Relaxed structures: CrZnTe2

Films of CrZnTe2 with (11-20) faces were cut to different thicknesses. Each has the bulk's composition, and bare surfaces. Indices refer to the conventional cell of the ordered crystal (R-3m). On the cubic axes of the simpler crystal in which Cr and Zn aren't told apart, (11-20) is of the type {110}. The in-plane lattice was held at the bulk's, and all atoms relaxed.

The (11-20) surface of CrZnTe2 (R-3m), 3.9 Å film, spin-polarized, not the ground state, relaxed in PBEsol (GPAW):
8
Lattice="7.01 0.0004 0 -2.2047 6.4417 0 0 0 14.9699" pbc="T T F"
Te 1.098 1.575 6.248
Te 3.708 4.867 6.248
Cr -1.102 3.221 6.886
Zn 3.505 0 7.255
Zn 2.403 3.221 7.715
Cr 0 0 8.084
Te 4.81 1.646 8.722
Te -0.005 4.796 8.722

The (11-20) surface of CrZnTe2 (R-3m), 5.9 Å film, spin-polarized, not the ground state, relaxed in PBEsol (GPAW):
12
Lattice="7.01 0.0004 0 -2.2047 6.4417 0 0 0 16.9398" pbc="T T F"
Te 1.167 1.578 6.537
Te 3.639 4.864 6.537
Cr -1.102 3.221 6.6
Zn 3.505 0 6.67
Cr 0 0 8.47
Te 4.852 1.591 8.47
Zn 2.403 3.221 8.47
Te -0.047 4.851 8.47
Zn 3.505 0 10.269
Cr -1.102 3.221 10.34
Te 1.167 1.578 10.403
Te 3.639 4.864 10.403

The (11-20) surface of CrZnTe2 (R-3m), 7.9 Å film, spin-polarized, not the ground state, relaxed in PBEsol (GPAW):
16
Lattice="7.01 0.0004 0 -2.2047 6.4417 0 0 0 18.9097" pbc="T T F"
Te 1.123 1.505 6.379
Te 3.683 4.937 6.379
Zn 3.505 0 6.817
Cr -1.102 3.221 6.754
Zn 2.403 3.221 7.908
Cr 0 0 8.338
Te 4.779 1.606 8.59
Te 0.026 4.836 8.59
Te 1.128 1.615 10.32
Te 3.677 4.827 10.32
Cr -1.102 3.221 10.572
Zn 3.505 0 11.001
Zn 2.403 3.221 12.093
Cr 0 0 12.156
Te 4.785 1.716 12.531
Te 0.02 4.726 12.531
